Relaxed structures: NbSi2

Films of NbSi2 with (0001) faces were cut to different thicknesses. Each has the bulk's composition, and bare surfaces. The in-plane lattice was held at the bulk's, and all atoms relaxed.

NbSi2 (P6422), relaxed in PBE (Quantum ESPRESSO):
{"group": "P6_422", "cell": {"a": 4.813, "c": 6.612}, "sites": [["Nb", "3c", 0, 0.5, "1/3"], ["Si", "6i", 0.1592, 0.3183, 0]]}

The (0001) surface of NbSi2 (P6422), 4.4 Å film, relaxed in PBE (Quantum ESPRESSO):
6
Lattice="4.8131 0 0 -2.4065 4.1682 0 0 0 15.2042" pbc="T T F"
Si 0.147 1.413 6.449
Si 2.354 2.918 6.449
Nb 2.509 0.178 6.672
Nb 3.507 1.906 8.532
Si 1.057 0.671 8.755
Si 1.256 3.335 8.755

The (0001) surface of NbSi2 (P6422), 6.6 Å film, relaxed in PBE (Quantum ESPRESSO):
9
Lattice="4.8131 0 0 -2.4065 4.1682 0 0 0 17.4084" pbc="T T F"
Si 0.043 1.405 6.463
Si 2.364 2.756 6.463
Nb -0.001 4.163 6.569
Si 1.136 0.656 8.704
Nb -1.198 2.087 8.704
Si 1.275 3.515 8.704
Nb 1.199 2.086 10.839
Si 3.569 0.669 10.945
Si -1.168 3.503 10.946

The (0001) surface of NbSi2 (P6422), 8.8 Å film, relaxed in PBE (Quantum ESPRESSO):
12
Lattice="4.8131 0 0 -2.4065 4.1682 0 0 0 19.6125" pbc="T T F"
Nb 2.407 0 6.53
Si 0.005 1.424 6.482
Si 2.402 2.744 6.482
Si 1.159 0.637 8.671
Si 1.248 3.531 8.671
Nb -1.203 2.084 8.757
Si 3.655 0.637 10.942
Nb 1.203 2.084 10.856
Si -1.248 3.531 10.942
Nb 2.407 0 13.082
Si -0.005 1.424 13.13
Si 2.411 2.744 13.131

The (0001) surface of NbSi2 (P6422), 11.0 Å film, relaxed in PBE (Quantum ESPRESSO):
15
Lattice="4.8131 0 0 -2.4065 4.1682 0 0 0 21.8167" pbc="T T F"
Nb 2.407 0 6.537
Si 0.003 1.428 6.46
Si 2.404 2.74 6.46
Si 1.152 0.65 8.675
Nb -1.203 2.084 8.731
Si 1.254 3.519 8.675
Si 3.661 0.665 10.908
Nb 1.203 2.084 10.908
Si -1.255 3.503 10.908
Nb 2.407 0 13.086
Si -0.013 1.322 13.141
Si 2.42 2.846 13.141
Nb -1.203 2.084 15.279
Si 1.236 0.716 15.356
Si 1.171 3.452 15.356
